Relaxed structures: Sr2Pd4ZnP3

In Sr2Pd4ZnP3, one Pd atom in 12 (site 1 of 3) was replaced by Li or Au. All runs used one cell of 30 atoms, in which the atoms and the lattice relaxed.

Sr2Pd4ZnP3 (C222), relaxed in r2SCAN:
{"group": "C222", "cell": {"a": 6.047, "b": 6.072, "c": 9.928}, "sites": [["P", "2d", 0, 0, 0.5], ["P", "4k", 0.25, 0.25, 0.8704], ["Pd", "2a", 0, 0, 0], ["Pd", "2b", 0, 0.5, 0], ["Pd", "4k", 0.25, 0.25, 0.6268], ["Sr", "4k", 0.25, 0.25, 0.2484], ["Zn", "2c", 0, 0.5, 0.5]]}

Sr2Pd4ZnP3 (C222), relaxed in PBEsol:
{"group": "C222", "cell": {"a": 5.983, "b": 6.007, "c": 9.857}, "sites": [["P", "2d", 0, 0, 0.5], ["P", "4k", 0.25, 0.25, 0.8708], ["Pd", "2a", 0, 0, 0], ["Pd", "2b", 0, 0.5, 0], ["Pd", "4k", 0.25, 0.25, 0.6285], ["Sr", "4k", 0.25, 0.25, 0.2494], ["Zn", "2c", 0, 0.5, 0.5]]}

Sr2Pd4ZnP3 (C222), relaxed in HSE06:
{"group": "C222", "cell": {"a": 6.091, "b": 6.101, "c": 9.794}, "sites": [["P", "2d", 0, 0, 0.5], ["P", "4k", 0.25, 0.25, 0.8744], ["Pd", "2a", 0, 0, 0], ["Pd", "2b", 0, 0.5, 0], ["Pd", "4k", 0.25, 0.25, 0.6269], ["Sr", "4k", 0.25, 0.25, 0.2474], ["Zn", "2c", 0, 0.5, 0.5]]}

Li substituting for Pd (site 1 of 3) in Sr2Pd4ZnP3 (C222), 1 in 12, relaxed in r2SCAN:
{"group": "C222", "cell": {"a": 6.027, "b": 18.097, "c": 10.041}, "sites": [["Li", "2a", 0, 0, 0], ["P", "2d", 0, 0, 0.5], ["P", "4h", 0, 0.3259, 0.5], ["P", "4k", 0.25, 0.25, 0.1151], ["P", "8l", 0.2455, 0.4162, 0.8598], ["Pd", "2b", 0, 0.5, 0], ["Pd", "4g", 0, 0.1628, 0], ["Pd", "4g", 0, 0.3369, 0], ["Pd", "4k", 0.25, 0.25, 0.349], ["Pd", "8l", 0.2435, 0.0873, 0.6131], ["Sr", "4k", 0.25, 0.25, 0.7614], ["Sr", "8l", 0.2497, 0.0815, 0.2511], ["Zn", "2c", 0, 0.5, 0.5], ["Zn", "4h", 0, 0.1798, 0.5]]}

Li substituting for Pd (site 1 of 3) in Sr2Pd4ZnP3 (C222), 1 in 12, relaxed in PBEsol:
{"group": "C222", "cell": {"a": 5.981, "b": 17.925, "c": 9.93}, "sites": [["Li", "2a", 0, 0, 0], ["P", "2d", 0, 0, 0.5], ["P", "4h", 0, 0.3289, 0.5], ["P", "4k", 0.25, 0.25, 0.121], ["P", "8l", 0.2442, 0.4156, 0.8634], ["Pd", "2b", 0, 0.5, 0], ["Pd", "4g", 0, 0.1638, 0], ["Pd", "4g", 0, 0.3343, 0], ["Pd", "4k", 0.25, 0.25, 0.3576], ["Pd", "8l", 0.2468, 0.0857, 0.6199], ["Sr", "4k", 0.25, 0.25, 0.7564], ["Sr", "8l", 0.2488, 0.0817, 0.2503], ["Zn", "2c", 0, 0.5, 0.5], ["Zn", "4h", 0, 0.1743, 0.5]]}

Li substituting for Pd (site 1 of 3) in Sr2Pd4ZnP3 (C222), 1 in 12, relaxed in HSE06:
{"group": "C222", "cell": {"a": 6.024, "b": 18.161, "c": 10.001}, "sites": [["Li", "2a", 0, 0, 0], ["P", "2d", 0, 0, 0.5], ["P", "4h", 0, 0.3244, 0.5], ["P", "4k", 0.25, 0.25, 0.1058], ["P", "8l", 0.2456, 0.4163, 0.8585], ["Pd", "2b", 0, 0.5, 0], ["Pd", "4g", 0, 0.1628, 0], ["Pd", "4g", 0, 0.3377, 0], ["Pd", "4k", 0.25, 0.25, 0.3392], ["Pd", "8l", 0.239, 0.0881, 0.6085], ["Sr", "4k", 0.25, 0.25, 0.7642], ["Sr", "8l", 0.2491, 0.419, 0.2507], ["Zn", "2c", 0, 0.5, 0.5], ["Zn", "4h", 0, 0.1842, 0.5]]}

Au substituting for Pd (site 1 of 3) in Sr2Pd4ZnP3 (C222), 1 in 12, relaxed in r2SCAN:
{"group": "C222", "cell": {"a": 6.077, "b": 18.25, "c": 9.945}, "sites": [["Au", "2a", 0, 0, 0], ["P", "2d", 0, 0, 0.5], ["P", "4h", 0, 0.3306, 0.5], ["P", "4k", 0.25, 0.25, 0.1258], ["P", "8l", 0.2439, 0.4148, 0.8639], ["Pd", "2b", 0, 0.5, 0], ["Pd", "4g", 0, 0.1701, 0], ["Pd", "4g", 0, 0.3341, 0], ["Pd", "4k", 0.25, 0.25, 0.3659], ["Pd", "8l", 0.2479, 0.0847, 0.62], ["Sr", "4k", 0.25, 0.25, 0.7538], ["Sr", "8l", 0.2489, 0.0827, 0.2493], ["Zn", "2c", 0, 0.5, 0.5], ["Zn", "4h", 0, 0.1712, 0.5]]}

Au substituting for Pd (site 1 of 3) in Sr2Pd4ZnP3 (C222), 1 in 12, relaxed in PBEsol:
{"group": "C222", "cell": {"a": 6.013, "b": 18.062, "c": 9.868}, "sites": [["Au", "2a", 0, 0, 0], ["P", "2d", 0, 0, 0.5], ["P", "4h", 0, 0.3318, 0.5], ["P", "4k", 0.25, 0.25, 0.1275], ["P", "8l", 0.2439, 0.4144, 0.8656], ["Pd", "2b", 0, 0.5, 0], ["Pd", "4g", 0, 0.1694, 0], ["Pd", "4g", 0, 0.3334, 0], ["Pd", "4k", 0.25, 0.25, 0.3679], ["Pd", "8l", 0.2488, 0.0842, 0.6236], ["Sr", "4k", 0.25, 0.25, 0.7517], ["Sr", "8l", 0.249, 0.0829, 0.2499], ["Zn", "2c", 0, 0.5, 0.5], ["Zn", "4h", 0, 0.1694, 0.5]]}

Au substituting for Pd (site 1 of 3) in Sr2Pd4ZnP3 (C222), 1 in 12, relaxed in HSE06:
{"group": "C222", "cell": {"a": 6.072, "b": 18.251, "c": 9.936}, "sites": [["Au", "2a", 0, 0, 0], ["P", "2d", 0, 0, 0.5], ["P", "4h", 0, 0.3258, 0.5], ["P", "4k", 0.25, 0.25, 0.1105], ["P", "8l", 0.243, 0.4162, 0.8602], ["Pd", "2b", 0, 0.5, 0], ["Pd", "4g", 0, 0.167, 0], ["Pd", "4g", 0, 0.3362, 0], ["Pd", "4k", 0.25, 0.25, 0.3457], ["Pd", "8l", 0.2407, 0.0871, 0.6116], ["Sr", "4k", 0.25, 0.25, 0.7614], ["Sr", "8l", 0.2492, 0.4181, 0.2508], ["Zn", "2c", 0, 0.5, 0.5], ["Zn", "4h", 0, 0.1811, 0.5]]}
